Relaxed structures: SrSnSe2

In SrSnSe2, every Sn atom was replaced by Ge or Pb. Each began in the structure of SrSnSe2, and the atoms and the lattice relaxed within its symmetry.

SrGeSe2 (Pmc21), relaxed in PBEsol (VASP):
{"group": "Pmc2_1", "cell": {"a": 4.195, "b": 4.218, "c": 11.4}, "sites": [["Ge", "2b", 0.5, 0.3622, 0.7433], ["Se", "2a", 0, 0.2582, 0.2319], ["Se", "2b", 0.5, 0.2838, 0.9545], ["Sr", "2a", 0, 0.2184, 0.5136]]}

SrPbSe2 (P4/mmm), relaxed in r2SCAN (VASP):
{"group": "P4/mmm", "cell": {"a": 4.402, "c": 6.242}, "sites": [["Pb", "1c", 0.5, 0.5, 0], ["Se", "1a", 0, 0, 0], ["Se", "1d", 0.5, 0.5, 0.5], ["Sr", "1b", 0, 0, 0.5]]}

SrGeSe2 (Pmc21), held on the lattice of SrSnSe2, relaxed in r2SCAN (VASP):
{"group": "Pmc2_1", "cell": {"a": 4.342, "b": 4.441, "c": 12.525}, "sites": [["Ge", "2b", 0.5, 0.4541, 0.2586], ["Se", "2a", 0, 0.0955, 0.2381], ["Se", "2b", 0.5, 0.4915, 0.4618], ["Sr", "2a", 0, 0.0023, 0.9849]]}

SrGeSe2 (Pmc21), held on the lattice of SrSnSe2, relaxed in PBEsol (VASP):
{"group": "Pmc2_1", "cell": {"a": 4.3, "b": 4.338, "c": 12.323}, "sites": [["Ge", "2b", 0.5, 0.4707, 0.2565], ["Se", "2a", 0, 0.0971, 0.2376], ["Se", "2b", 0.5, 0.4903, 0.9637], ["Sr", "2a", 0, 0.015, 0.4855]]}
